Relaxed structures: Ir6Pt

The amount of In in Ir6Pt was varied, by putting it in place of one Ir atom (site 1 of 3) in cells of 28 and 7 atoms. In each cell the atoms and the lattice relaxed.

In substituting for Ir (site 1 of 3) in Ir6Pt (R-3m), 4.17% In, relaxed in PBE (VASP):
{"group": "R3m", "cell": {"a": 5.519, "c": 47.256}, "sites": [["In", "3a", 0, 0, 0.143], ["Ir", "3a", 0, 0, 0.2848], ["Ir", "3a", 0, 0, 0.4294], ["Ir", "3a", 0, 0, 0.5721], ["Ir", "3a", 0, 0, 0.7142], ["Ir", "3a", 0, 0, 0.8568], ["Ir", "9b", 0.0002, 0.5001, 0.5714], ["Ir", "9b", 0.0058, 0.5029, 0.4276], ["Ir", "9b", 0.1668, 0.3336, 0.4763], ["Ir", "9b", 0.1668, 0.3336, 0.618], ["Ir", "9b", 0.1672, 0.3344, 0.0486], ["Ir", "9b", 0.1697, 0.3395, 0.1916], ["Pt", "3a", 0, 0, 0.9997], ["Pt", "9b", 0.0005, 0.5002, 0.9999]]}

In substituting for Ir (site 1 of 3) in Ir6Pt (R-3m), 16.7% In, relaxed in PBE (VASP) (doubtful):
7
Lattice="-2.8117 0 0 1.4059 -2.435 0 1.4059 0.8117 15.7586" pbc="T T T"
In -1.406 -0.812 1.115
Ir 0 0 3.481
Ir 0 -1.623 5.646
Pt 1.406 -0.812 7.901
Ir 0 0 10.164
Ir 0 -1.623 12.328
Ir 1.406 -0.812 14.52
